Relaxed structures: AlB5N6

Sheets with different numbers of (001) layers were taken from layered AlB5N6, stacked as in the bulk. Indices refer to the conventional cell of the ordered crystal (Cm). Each sheet stands free in vacuum, and its atoms and in-plane lattice relaxed.

AlB5N6 (Cm), relaxed in rev-vdW-DF2 (VASP):
{"group": "Cm", "cell": {"a": 4.514, "b": 7.809, "c": 6.105, "beta": 104.96}, "sites": [["Al", "2a", 0.0245, 0.5, 0.5768], ["B", "2a", 0.0059, 0, 0.0036], ["B", "4b", 0.4956, 0.3333, 0.485], ["B", "4b", 0.4972, 0.1692, 0.0011], ["N", "2a", 0.1202, 0, 0.4794], ["N", "2a", 0.1554, 0.5, 0.9698], ["N", "4b", 0.1669, 0.1667, 0.0015], ["N", "4b", 0.186, 0.3129, 0.4936]]}

A sheet of AlB5N6 (Cm), 1 layer, unstable to distortion according to a learned potential, relaxed in rev-vdW-DF2 (VASP):
12
Lattice="4.5329 -0.0024 0 -2.2643 3.9268 0 0 0 16.0919" pbc="T T F"
N 0.747 1.292 6.431
B 2.264 1.292 6.401
B -0.011 2.607 6.401
N 3.014 2.6 6.383
N 0.749 3.91 6.383
B 2.257 3.904 6.401
Al 0.747 1.292 9.527
N 3.55 1.291 9.607
B 3.014 2.6 9.621
N 1.613 2.79 9.607
N -0.653 3.721 9.607
B 0.749 3.91 9.621

A sheet of AlB5N6 (Cm), 2 layers, relaxed in rev-vdW-DF2 (VASP):
24
Lattice="4.5339 -0.0023 0 -2.2647 3.9278 0 0 0 21.9904" pbc="T T F"
B 2.246 1.261 6.127
B -0.028 2.575 6.127
N 2.997 2.569 6.111
N 0.731 3.879 6.111
B 2.24 3.874 6.127
N 0.729 1.262 6.153
Al 0.742 1.284 9.305
N 3.545 1.282 9.345
B 3.01 2.591 9.342
N 1.609 2.783 9.32
N -0.658 3.711 9.345
B 0.743 3.901 9.342
N 2.229 1.243 12.562
B 3.738 1.248 12.576
B 1.473 2.548 12.578
N -0.035 2.552 12.562
B -0.784 3.862 12.576
N 2.232 3.862 12.612
N 0.837 1.447 15.744
Al 2.239 3.874 15.683
B 2.238 1.257 15.781
N 3.104 2.376 15.777
B -0.028 2.567 15.781
N 0.51 3.875 15.777
